Relaxed structures: CoAl

The outermost plane of Al on both faces of a (100) film of CoAl was replaced by Si, Ga or Ge. The film has 12 atoms in its cell. They relaxed, at the in-plane lattice that an earlier step gave it.

A (100) film of CoAl, about 8 Å thick (on the ordered crystal's own axes), spin-polarized, relaxed in PBE (GPAW):
12
Lattice="3.6061 0 0 0 5.0626 0 0 0 19.6927" pbc="T T F"
Al 0 0.701 6.396
Co 0 3.133 6.755
Co 1.803 1.818 7.848
Al 1.803 4.337 7.776
Al 0 0.789 9.174
Co 0 3.258 9.19
Co 1.803 1.805 10.502
Al 1.803 4.274 10.518
Co 0 3.245 11.845
Al 0 0.726 11.916
Co 1.803 1.929 12.937
Al 1.803 4.362 13.297

A (100) film of CoAl, about 8 Å thick (on the ordered crystal's own axes), with Si for the outermost Al, spin-polarized, relaxed in PBE (GPAW):
12
Lattice="3.6061 0 0 0 5.0626 0 0 0 19.8688" pbc="T T F"
Si 0 0.839 6.702
Co 0 3.238 6.751
Al 1.803 4.358 7.817
Co 1.803 1.819 7.922
Al 0 0.786 9.307
Co 0 3.249 9.267
Co 1.803 1.814 10.601
Al 1.803 4.276 10.561
Co 0 3.244 11.947
Al 0 0.705 12.051
Co 1.803 1.824 13.118
Si 1.803 4.224 13.166

A (100) film of CoAl, about 8 Å thick (on the ordered crystal's own axes), with Ga for the outermost Al, spin-polarized, relaxed in PBE (GPAW):
12
Lattice="3.6061 0 0 0 5.0626 0 0 0 19.8688" pbc="T T F"
Ga 0 0.642 6.389
Co 0 3.066 6.842
Al 1.803 4.329 7.857
Co 1.803 1.829 7.965
Al 0 0.779 9.26
Co 0 3.254 9.282
Co 1.803 1.809 10.587
Al 1.803 4.284 10.608
Co 0 3.234 11.904
Al 0 0.734 12.012
Co 1.803 1.996 13.027
Ga 1.803 4.421 13.48

A (100) film of CoAl, about 8 Å thick (on the ordered crystal's own axes), with Ge for the outermost Al, spin-polarized, relaxed in PBE (GPAW):
12
Lattice="3.6061 0 0 0 5.0626 0 0 0 19.8688" pbc="T T F"
Ge 0 0.732 6.504
Co 0 3.171 6.787
Co 1.803 1.808 7.939
Al 1.803 4.319 7.863
Al 0 0.772 9.267
Co 0 3.242 9.288
Co 1.803 1.821 10.581
Al 1.803 4.29 10.602
Co 0 3.255 11.929
Al 0 0.743 12.006
Co 1.803 1.892 13.082
Ge 1.803 4.331 13.364
